Relaxed structures: Al2CO

The crystal structure of Al2CO was changed from P-4m2 to R-3m or I-42d. The composition was held, and the atoms and the lattice relaxed within each structure's symmetry.

Al2CO (R-3m), relaxed in LDA (SIESTA):
{"group": "R-3m", "cell": {"a": 3.045, "c": 29.125}, "sites": [["Al", "3a", 0, 0, 0], ["Al", "3b", 0, 0, 0.5], ["Al", "6c", 0, 0, 0.2375], ["C", "6c", 0, 0, 0.1228], ["O", "6c", 0, 0, 0.302]]}

Al2CO (I-42d), relaxed in LDA (SIESTA):
{"group": "I-42d", "cell": {"a": 4.389, "c": 9.158}, "sites": [["Al", "8d", 0.24, 0.75, 0.125], ["C", "4a", 0, 0, 0], ["O", "4b", 0, 0, 0.5]]}
